Relaxed structures: WMo2S3Se3

Sheets with different numbers of layers were taken from layered WMo2S3Se3, stacked as in the bulk. Each sheet stands free in vacuum, and its atoms and in-plane lattice relaxed.

WMo2S3Se3 (Cm), relaxed in PBE+D3(BJ) (GPAW):
{"group": "Cm", "cell": {"a": 12.545, "b": 3.216, "c": 9.695, "beta": 121.51}, "sites": [["Mo", "2a", 0.1673, 0.5, 0.3367], ["Mo", "2a", 0.333, 0, 0.6688], ["S", "2a", 0.054, 0.5, 0.8627], ["S", "2a", 0.1682, 0.5, 0.5849], ["S", "2a", 0.3282, 0, 0.9138], ["Se", "2a", 0.2283, 0, 0.1894], ["Se", "2a", 0.4018, 0.5, 0.5294], ["Se", "2a", 0.4891, 0.5, 0.2528], ["W", "2a", 0.4942, 0.5, 0.9955]]}

A sheet of WMo2S3Se3 (Cm), 1 layer, relaxed in PBE+D3(BJ) (GPAW):
9
Lattice="8.5046 -0.0002 0 -0.6079 3.1576 0 0 0 16.4062" pbc="T T F"
Se 1.796 0.346 6.533
Se 4.271 2.46 6.496
S 7.296 1.405 6.681
Mo 5.481 1.055 8.215
Mo 2.448 2.109 8.217
W 7.863 3.151 8.244
S 4.268 2.459 9.743
S 7.269 1.399 9.796
Se 1.829 0.352 9.926

A sheet of WMo2S3Se3 (Cm), 2 layers, relaxed in PBE+D3(BJ) (GPAW):
18
Lattice="8.5043 -0.0001 0 -0.6078 3.1574 0 0 0 22.6133" pbc="T T F"
Se 1.793 0.345 6.515
Se 4.273 2.46 6.478
S 7.294 1.404 6.666
Mo 5.48 1.055 8.199
Mo 2.451 2.109 8.196
W 7.857 3.15 8.229
S 4.27 2.459 9.726
S 7.264 1.398 9.783
Se 1.829 0.352 9.894
Se 3.693 0.711 12.724
Se 0.6 1.753 12.767
S 6.101 2.812 12.901
Mo 1.866 0.359 14.442
Mo 4.289 2.463 14.44
W 7.273 1.4 14.468
S 3.684 0.709 15.969
S 6.076 2.807 16.021
Se 0.635 1.759 16.148
